Relaxed structures: Li3Bi

In Li3Bi, one Bi atom in 6 was replaced by Se or Sb. All runs used one cell of 24 atoms, in which the atoms and the lattice relaxed.

Se substituting for Bi in Li3Bi (P63/mmc), 1 in 6, spin-polarized, relaxed in PBEsol (GPAW):
{"group": "P-62m", "cell": {"a": 8.171, "c": 8.407}, "sites": [["Bi", "2c", "1/3", "2/3", 0], ["Bi", "3g", 0, 0.669, 0.5], ["Li", "2e", 0, 0, 0.3248], ["Li", "3f", 0, 0.3122, 0], ["Li", "3g", 0, 0.3345, 0.5], ["Li", "4h", "1/3", "2/3", 0.3392], ["Li", "6i", 0, 0.6474, 0.1684], ["Se", "1a", 0, 0, 0]]}

Sb substituting for Bi in Li3Bi (P63/mmc), 1 in 6, relaxed in PBEsol (GPAW):
{"group": "P-62m", "cell": {"a": 8.219, "c": 8.435}, "sites": [["Bi", "2c", "1/3", "2/3", 0], ["Bi", "3g", 0, 0.6671, 0.5], ["Li", "2e", 0, 0, 0.3349], ["Li", "3f", 0, 0.3301, 0], ["Li", "3g", 0, 0.3335, 0.5], ["Li", "4h", "1/3", "2/3", 0.3375], ["Li", "6i", 0, 0.6698, 0.1615], ["Sb", "1a", 0, 0, 0]]}
